PtVSi (P63/mmc)

This crystal was modelled from PtNiSi (P63/mmc; itself made from Ni2Si by substitution) by replacing Ni by V.

How was it computed?
VASP relaxed the cell in PBEsol, with PBE PAW potentials (Si, V_sv, Pt), a 500 eV cutoff, Gaussian smearing of 0.1 eV. A copy was also relaxed with the machine-learned potential MACE-MPA-0.

Computing times, on virtual CPUs of a shared Intel Xeon server
Method | k-points | One run
PBEsol (VASP) | 11×11×7 | 2.4 min on 1 CPU
MACE-MPA-0 | n/a | under 1 s on 1 CPU
One run is the wall time to compute the 6-atom cell from scratch, at fixed geometry with those k-points, plus any analysis of its bands, orbitals and charges, which differs between methods.

The density of states is a broadened average over interpolated bands, and can be 20% or more from the value at the Fermi level itself. The spins were started parallel, and another order may lie lower.

Where are the atoms?
The crystal is hexagonal (P63/mmc). Its primitive cell in POSCAR format:
PtVSi
1.0
4.2031 0 0
-2.1016 3.64 0
0 0 5.293
Si V Pt
2 2 2
Direct
0.6667 0.3333 0.25
0.3333 0.6667 0.75
0 0 0.5
0 0 0
0.3333 0.6667 0.25
0.6667 0.3333 0.75

What does the calculation predict?
Property | Method and value
Formation energy (eV/atom) | PBEsol gives −0.612, MACE-MPA-0 gives −0.558
Spin moment per atom (μB) | PBEsol gives 0.13
Volume per atom (Å³) | PBEsol gives 13.50, MACE-MPA-0 gives 13.62
Density of states at E_F (states/eV per atom) | PBEsol gives 0.95

It has no band gap in PBEsol, and the states at the Fermi level are mainly V d.

What has been measured?
A sample of this composition has been made, with a cell that fits Pnma (Ackerbauer, 2009).

What is known of its stability?
At 0 K, MACE-MPA-0 finds almost no stiffness against one strain.